Triclinic Co2NiPdSi4 from first principles

This crystal was built from CoNiSi2 (P21; itself made from CoSi by substitution) by making a 1 + 1 superlattice of Ni and Pd (010) planes.

VASP relaxed the cell in r2SCAN, with PBE PAW potentials (Si, Co, Ni, Pd), a 450 eV cutoff, Gaussian smearing of 0.1 eV. A copy was also relaxed with PBEsol (VASP) and the machine-learned potential PET-OMat-S.

Computing times, on virtual CPUs of a shared Intel Xeon server
Method | k-points | One run
r2SCAN (VASP) | 9×9×9 | 3.6 min on 12 CPUs
PBEsol (VASP) | 9×9×9 | 2.3 min on 4 CPUs
LAK (VASP) | 9×9×9 | 13 min on 6 CPUs
PET-OMat-S | n/a | under 1 s on 1 CPU
One run is the wall time to compute the 8-atom cell from scratch, at fixed geometry with those k-points, plus any analysis of its bands, orbitals and charges, which differs between methods.

The properties listed below are for a state with no moment on Co or Ni. The density of states is a broadened average over interpolated bands, and can be 20% or more from the value at the Fermi level itself.

The crystal is triclinic, P1 (No. 1), with a = 4.515 Å, b = 4.515 Å, c = 4.522 Å, α = 88.9°, β = 89.4°, γ = 89.4°. Its sites are Si (0.659, 0.116, 0.649), (0.155, 0.905, 0.367), (0.336, 0.580, 0.833), (0.864, 0.408, 0.160); Co (0.347, 0.395, 0.349), (0.851, 0.601, 0.650); Pd (0.643, 0.898, 0.142); Ni (0.146, 0.097, 0.849).

At 0 K, PET-OMat-S finds no imaginary vibration in a supercell of 64 atoms.

Formation energy (eV/atom): r2SCAN gives −0.371, PBEsol gives −0.567, PET-OMat-S gives −0.451
Volume per atom (Å³): r2SCAN gives 11.52, PBEsol gives 11.50, PET-OMat-S gives 11.86
Bulk modulus (GPa): PET-OMat-S gives 191
Density of states within 0.4 eV of E_F (states/eV per atom): r2SCAN gives 0.35, PBEsol gives 0.37

It has no band gap in r2SCAN. The tight-binding model GFN1-xTB has no result, as it relaxes the crystal to another structure.